Magnetic moments of V2Rh3Sn2As (Pbam)

The starting structure is that of Rh5Ga2As (Pbam), with the Rh on one of its sites replaced by V, and Ga replaced by Sn.

VASP relaxed the atoms and the lattice in PBE, with PBE PAW potentials (V_pv, As, Rh_pv, Sn_d), a 520 eV cutoff, Gaussian smearing of 0.1 eV and 5×3×6 k-points along the computed cell's own vectors. The spins are collinear and spin–orbit coupling is left out, so no moment has an orbital part. An atom's moment is the part within a sphere round it, so the atoms' moments needn't add up to the cell's. In a test, such moments on V to Ni lay typically 0.2 to 0.4 μB from measured ordered moments. In a test, a search of spin orders like the one below ended with antiparallel spins for three in four known antiferromagnets, and with parallel ones for seven in eight ferromagnets.

Computing times, on virtual CPUs of a shared Intel Xeon server
Method | k-points | Work | Runs | Total CPU time
PBE (VASP) | 5×3×6 | 1 cell of 16 atoms, relaxed | 11 | 5.9 h
A total includes any relaxation, mostly from another method's geometry, and further runs for band edges, spin states, other properties or references, whose cells and meshes can differ.

The PBE formation energy is against the pure elements, each relaxed by the same method, and has no fitted corrections. In a test on known compounds, such values lay typically 0.05 eV per atom from measured enthalpies, and over 0.18 in one case of ten. It doesn't show whether the crystal is stable against other compounds.

The crystal is orthorhombic (Pbam). Its 16-atom cell in extended XYZ format, in Å:
16
Lattice="5.5526 0 0 0 10.5151 0 0 0 4.3794" pbc="T T T"
V 4.952 2.79 0
V 0.6 7.725 0
V 2.176 2.467 0
V 3.377 8.048 0
As 0 5.258 0
As 2.776 0 0
Rh 1.913 9.402 2.19
Rh 3.639 1.113 2.19
Rh 4.689 6.37 2.19
Rh 0.863 4.145 2.19
Rh 2.776 5.258 0
Rh 0 0 0
Sn 2.022 6.731 2.19
Sn 3.531 3.784 2.19
Sn 0.755 1.473 2.19
Sn 4.798 9.042 2.19

Spin moments in μB, in the same order of atoms:
PBE: 1.54 −1.54 −1.54 1.54 0.00 0.00 −0.02 0.02 0.02 −0.02 0.00 0.00 0.00 0.00 0.00 0.00

Net spin moment of the 16-atom cell: PBE gives 0.00 μB
Formation energy: PBE gives −0.259 eV/atom
Volume: PBE gives 15.98 Å³ per atom

In PBE the state given has antiparallel spins that cancel, and no gap or one of under 0.1 eV. Its spins started with sizes of 2.5 μB on V. The crystal was first relaxed from a start with parallel spins, and two other patterns of signs were then tried at that geometry. The lower lay 73 meV per atom of V below the first state, so it was relaxed in its turn and is the one given. The first had parallel spins, with a net moment of 2.84 μB for this cell. An order that wasn't tried may lie lower. The relaxation kept the symmetry of the atoms and their starting spins. Any distortions of under 0.02 Å were then averaged out.